Relaxed structures: Y2InN3

One point defect at a time was put into Y2InN3: N vacancy (next to 1 In and 5 Y); Li interstitial. The perfect cell has 30 atoms. Its lattice was held, and the atoms relaxed.

A neutral N vacancy (next to 1 In and 5 Y) in Y2InN3 (I4/mmm), 30-atom cell, spin-polarized, relaxed in PBEsol (VASP):
{"group": "I4", "cell": {"a": 7.612, "c": 14.289}, "sites": [["In", "2a", 0, 0, 0.8057], ["In", "8c", 0.1026, 0.3017, 0.2997], ["N", "2a", 0, 0, 0.3018], ["N", "2a", 0, 0, 0.6371], ["N", "8c", 0.1002, 0.3015, 0.4673], ["N", "8c", 0.1005, 0.2957, 0.1287], ["N", "8c", 0.1056, 0.3114, 0.7993], ["Y", "2a", 0, 0, 0.1468], ["Y", "2a", 0, 0, 0.4652], ["Y", "8c", 0.1019, 0.3005, 0.6365], ["Y", "8c", 0.1058, 0.3106, 0.9627]]}

A neutral Li interstitial in Y2InN3 (I4/mmm), 30-atom cell, spin-polarized, relaxed in PBEsol (VASP):
31
Lattice="6.8088 -3.4044 0 3.4044 6.8088 0 -1.7022 5.1066 7.1444" pbc="T T T"
N 5.161 -1.702 0.035
N 1.786 1.653 0.027
N 5.132 5.156 0.027
In 3.485 0.09 0.057
N 5.131 1.745 0.089
N 8.597 1.659 0.089
In 3.459 3.404 0.062
In 3.434 6.719 0.057
Li 6.864 1.702 0.999
N 6.854 0.052 2.333
N 6.874 3.353 2.333
Y 1.726 1.706 2.392
Y 5.193 5.103 2.392
Y 8.566 5.107 2.393
N 3.432 -0.009 2.454
Y 5.027 1.69 2.498
N 3.459 3.404 2.475
Y 1.892 5.119 2.498
N 3.486 6.818 2.454
N 5.148 1.698 4.814
Y 0.024 3.427 4.811
Y 3.459 3.404 4.83
Y 6.894 3.381 4.811
N 1.77 5.111 4.814
N 5.177 5.079 4.802
N 1.757 8.511 4.777
N 5.146 8.539 4.802
Y 3.479 6.834 4.907
Y 6.844 6.784 4.907
In 5.204 4.792 7.063
In 5.119 8.825 7.063
